Relaxed structures: Mg2SeTe

Biaxial strain was applied to Mg2SeTe in the (0001) plane. Positive strain is tensile. Indices refer to the conventional cell of the ordered crystal (R3m). The atoms and the rest of the lattice relaxed, so that the only stress is the imposed one.

Mg2SeTe (R3m), relaxed in HSE12 (VASP):
{"group": "R3m", "cell": {"a": 4.37, "c": 21.492}, "sites": [["Mg", "3a", 0, 0, 0.0006], ["Mg", "3a", 0, 0, 0.4881], ["Se", "3a", 0, 0, 0.1201], ["Te", "3a", 0, 0, 0.6177]]}

Mg2SeTe (R3m), relaxed in vdW-DF-cx (SIESTA):
{"group": "R3m", "cell": {"a": 4.419, "c": 21.713}, "sites": [["Mg", "3a", 0, 0, 0.5118], ["Mg", "3a", 0, 0, 0.9997], ["Se", "3a", 0, 0, 0.8798], ["Te", "3a", 0, 0, 0.3823]]}

Mg2SeTe (R3m), -1.2% biaxial strain in the (0001) plane, relaxed in r2SCAN (VASP):
{"group": "R3m", "cell": {"a": 4.326, "c": 21.719}, "sites": [["Mg", "3a", 0, 0, 0.5113], ["Mg", "3a", 0, 0, 0.9988], ["Se", "3a", 0, 0, 0.8805], ["Te", "3a", 0, 0, 0.383]]}

Mg2SeTe (R3m), -1.2% biaxial strain in the (0001) plane, relaxed in PBEsol (Quantum ESPRESSO):
{"group": "R3m", "cell": {"a": 4.318, "c": 21.69}, "sites": [["Mg", "3a", 0, 0, 0.5114], ["Mg", "3a", 0, 0, 0.9988], ["Se", "3a", 0, 0, 0.8803], ["Te", "3a", 0, 0, 0.3832]]}

Mg2SeTe (R3m), -1.2% biaxial strain in the (0001) plane, relaxed in HSE06 (VASP):
{"group": "R3m", "cell": {"a": 4.326, "c": 21.725}, "sites": [["Mg", "3a", 0, 0, 0.5113], ["Mg", "3a", 0, 0, 0.9988], ["Se", "3a", 0, 0, 0.8805], ["Te", "3a", 0, 0, 0.383]]}

Mg2SeTe (R3m), -1.2% biaxial strain in the (0001) plane, relaxed in HSE12 (VASP):
{"group": "R3m", "cell": {"a": 4.318, "c": 21.688}, "sites": [["Mg", "3a", 0, 0, 0.5113], ["Mg", "3a", 0, 0, 0.9988], ["Se", "3a", 0, 0, 0.8805], ["Te", "3a", 0, 0, 0.383]]}

Mg2SeTe (R3m), -1.2% biaxial strain in the (0001) plane, relaxed in vdW-DF-cx (SIESTA):
{"group": "R3m", "cell": {"a": 4.367, "c": 21.922}, "sites": [["Mg", "3a", 0, 0, 0.5111], ["Mg", "3a", 0, 0, 0.9991], ["Se", "3a", 0, 0, 0.8805], ["Te", "3a", 0, 0, 0.383]]}

Mg2SeTe (R3m), -2.4% biaxial strain in the (0001) plane, relaxed in r2SCAN (VASP):
{"group": "R3m", "cell": {"a": 4.274, "c": 21.915}, "sites": [["Mg", "3a", 0, 0, 0.5106], ["Mg", "3a", 0, 0, 0.9982], ["Se", "3a", 0, 0, 0.8811], ["Te", "3a", 0, 0, 0.3837]]}

Mg2SeTe (R3m), -2.4% biaxial strain in the (0001) plane, relaxed in PBEsol (Quantum ESPRESSO):
{"group": "R3m", "cell": {"a": 4.265, "c": 21.907}, "sites": [["Mg", "3a", 0, 0, 0.0019], ["Mg", "3a", 0, 0, 0.4894], ["Se", "3a", 0, 0, 0.119], ["Te", "3a", 0, 0, 0.6161]]}

Mg2SeTe (R3m), -2.4% biaxial strain in the (0001) plane, relaxed in HSE06 (VASP):
{"group": "R3m", "cell": {"a": 4.274, "c": 21.924}, "sites": [["Mg", "3a", 0, 0, 0.5106], ["Mg", "3a", 0, 0, 0.9982], ["Se", "3a", 0, 0, 0.8811], ["Te", "3a", 0, 0, 0.3837]]}

Mg2SeTe (R3m), -2.4% biaxial strain in the (0001) plane, relaxed in HSE12 (VASP):
{"group": "R3m", "cell": {"a": 4.265, "c": 21.886}, "sites": [["Mg", "3a", 0, 0, 0.5106], ["Mg", "3a", 0, 0, 0.9982], ["Se", "3a", 0, 0, 0.8811], ["Te", "3a", 0, 0, 0.3837]]}

Mg2SeTe (R3m), -2.4% biaxial strain in the (0001) plane, relaxed in vdW-DF-cx (SIESTA):
{"group": "R3m", "cell": {"a": 4.313, "c": 22.142}, "sites": [["Mg", "3a", 0, 0, 0.5104], ["Mg", "3a", 0, 0, 0.9984], ["Se", "3a", 0, 0, 0.8811], ["Te", "3a", 0, 0, 0.3837]]}

Mg2SeTe (R3m), -3.6% biaxial strain in the (0001) plane, relaxed in r2SCAN (VASP):
{"group": "R3m", "cell": {"a": 4.221, "c": 22.111}, "sites": [["Mg", "3a", 0, 0, 0.5099], ["Mg", "3a", 0, 0, 0.9976], ["Se", "3a", 0, 0, 0.8817], ["Te", "3a", 0, 0, 0.3844]]}

Mg2SeTe (R3m), -3.6% biaxial strain in the (0001) plane, relaxed in PBEsol (Quantum ESPRESSO):
{"group": "R3m", "cell": {"a": 4.213, "c": 22.122}, "sites": [["Mg", "3a", 0, 0, 0.0025], ["Mg", "3a", 0, 0, 0.4902], ["Se", "3a", 0, 0, 0.1183], ["Te", "3a", 0, 0, 0.6154]]}

Mg2SeTe (R3m), -3.6% biaxial strain in the (0001) plane, relaxed in HSE06 (VASP):
{"group": "R3m", "cell": {"a": 4.221, "c": 22.122}, "sites": [["Mg", "3a", 0, 0, 0.5099], ["Mg", "3a", 0, 0, 0.9976], ["Se", "3a", 0, 0, 0.8817], ["Te", "3a", 0, 0, 0.3844]]}

Mg2SeTe (R3m), -3.6% biaxial strain in the (0001) plane, relaxed in HSE12 (VASP):
{"group": "R3m", "cell": {"a": 4.213, "c": 22.083}, "sites": [["Mg", "3a", 0, 0, 0.5099], ["Mg", "3a", 0, 0, 0.9976], ["Se", "3a", 0, 0, 0.8817], ["Te", "3a", 0, 0, 0.3844]]}

Mg2SeTe (R3m), -3.6% biaxial strain in the (0001) plane, relaxed in vdW-DF-cx (SIESTA):
{"group": "R3m", "cell": {"a": 4.26, "c": 22.361}, "sites": [["Mg", "3a", 0, 0, 0.0023], ["Mg", "3a", 0, 0, 0.4904], ["Se", "3a", 0, 0, 0.1183], ["Te", "3a", 0, 0, 0.6155]]}

Mg2SeTe (R3m), -3.6% biaxial strain in the (0001) plane, other dimensions held, relaxed in r2SCAN (VASP):
{"group": "R3m", "cell": {"a": 4.221, "c": 21.524}, "sites": [["Mg", "3a", 0, 0, 0.5109], ["Mg", "3a", 0, 0, 0.9981], ["Se", "3a", 0, 0, 0.8807], ["Te", "3a", 0, 0, 0.3839]]}

Mg2SeTe (R3m), -3.6% biaxial strain in the (0001) plane, other dimensions held, relaxed in PBEsol (Quantum ESPRESSO):
{"group": "R3m", "cell": {"a": 4.213, "c": 21.475}, "sites": [["Mg", "3a", 0, 0, 0.002], ["Mg", "3a", 0, 0, 0.489], ["Se", "3a", 0, 0, 0.1195], ["Te", "3a", 0, 0, 0.6159]]}

Mg2SeTe (R3m), -3.6% biaxial strain in the (0001) plane, other dimensions held, relaxed in HSE06 (VASP):
{"group": "R3m", "cell": {"a": 4.221, "c": 21.528}, "sites": [["Mg", "3a", 0, 0, 0.5109], ["Mg", "3a", 0, 0, 0.9981], ["Se", "3a", 0, 0, 0.8807], ["Te", "3a", 0, 0, 0.3839]]}

Mg2SeTe (R3m), -3.6% biaxial strain in the (0001) plane, other dimensions held, relaxed in HSE12 (VASP):
{"group": "R3m", "cell": {"a": 4.213, "c": 21.491}, "sites": [["Mg", "3a", 0, 0, 0.5109], ["Mg", "3a", 0, 0, 0.9981], ["Se", "3a", 0, 0, 0.8807], ["Te", "3a", 0, 0, 0.3839]]}

Mg2SeTe (R3m), -3.6% biaxial strain in the (0001) plane, other dimensions held, relaxed in vdW-DF-cx (SIESTA):
{"group": "R3m", "cell": {"a": 4.26, "c": 21.713}, "sites": [["Mg", "3a", 0, 0, 0.0017], ["Mg", "3a", 0, 0, 0.4893], ["Se", "3a", 0, 0, 0.1194], ["Te", "3a", 0, 0, 0.6161]]}
